Relaxed structures: Ti2SnCN2

In Ti2SnCN2, every Sn atom was replaced by Mn, Ni, Hf or Pb. Each began in the structure of Ti2SnCN2, and the atoms and the lattice relaxed within its symmetry.

Ti2PbCN2 (P3m1), held on the lattice of Ti2SnCN2, relaxed in PBEsol (VASP):
{"group": "P3m1", "cell": {"a": 3.094, "c": 7.702}, "sites": [["C", "1a", 0, 0, 0.8822], ["N", "1b", "1/3", "2/3", 0.4378], ["N", "1c", "2/3", "1/3", 0.1681], ["Pb", "1c", "2/3", "1/3", 0.6788], ["Ti", "1a", 0, 0, 0.3146], ["Ti", "1b", "1/3", "2/3", 0.0185]]}
